NbPd5Ag2 (I4/mmm)

The starting structure is a calculated one from the Alexandria database (agm005900339).

How was it computed?
We optimised the atoms and lattice with plane-wave r2SCAN in our DFT code, keeping the symmetry. For comparison we relaxed it with the hybrid HSE06 (our DFT code), PBEsol (VASP) and PBEsol+SOC (our DFT code).

Computing times, on virtual CPUs of a shared AMD EPYC server
Method | k-points | One run
r2SCAN (our DFT code) | 9×9×9 | 76 s on 1 CPU
r2SCAN (VASP) | 9×9×9 | not given
PBEsol (VASP) | 9×9×9 | not given
PBEsol+SOC (our DFT code) | 9×9×9 | 76 s on 2 CPUs
MS1 (VASP) | 9×9×9 | not given
r2SCAN+SOC (our DFT code) | 9×9×9 | 1.9 min on 2 CPUs
HISS (our DFT code) | 7×7×7 | 46 s on 8 CPUs
HSE06 (our DFT code) | 7×7×7 | 43 s on 8 CPUs
PBEsol+DMFT (w2dynamics) | 10×10×10 | not given
One run is the wall time to compute the 8-atom cell from scratch, at fixed geometry with those k-points, plus any analysis of its bands, orbitals and charges, which differs between methods. DMFT's k-points and times are for primitive cells, which can have fewer atoms, and one run covers its bands and all the iterations of its loop.

HSE06 tends to make a metal's bands too wide and its moments too large, so a GGA is often nearer to measurement. The density of states is a broadened average over interpolated bands, and can be 20% or more from the value at the Fermi level itself.

Where are the atoms?
The crystal is tetragonal, I4/mmm (No. 139), with a = 3.999 Å, c = 15.696 Å. Its sites are Nb 2a (0, 0, 0); Pd 2b (0, 0, 1/2), 8g (0, 1/2, 0.1187); Ag 4e (0, 0, 0.2529).

What does the calculation predict?
Property | r2SCAN | HSE06 | PBEsol | PBEsol+SOC
Formation energy (eV/atom) | −0.286 | −0.367 | −0.284 | −0.281
Volume per atom (Å³) | 15.68 | 15.72 | 15.27 | 15.28
Bulk modulus (GPa) | 163 | 153 | 180 | n/a
Density of states at E_F (states/eV per atom) | 0.42 | 0.31 | 0.44 | 0.44
Shear modulus (GPa) | 60 | 59 | 69 | n/a
Debye temperature from elasticity (K) | 309 | 308 | 331 | n/a
Highest phonon at Γ (cm⁻¹) | n/a | 218 | 223 | n/a

It has no band gap in r2SCAN. It has none in HISS or HSE06 either. Dynamical mean-field theory (PBEsol+DMFT in w2dynamics; U = 3 eV and J = 0.48 eV on Nb d; U = 5.1 eV and J = 0.7 eV on Pd d) describes the paramagnet at 600 K. Such results depend on U and J. The paramagnet is a Fermi liquid. It has a mass enhancement of 1.1 and no large unscreened d moment.

What is known of its stability?
At 0 K, PBEsol finds no imaginary vibration at the zone centre.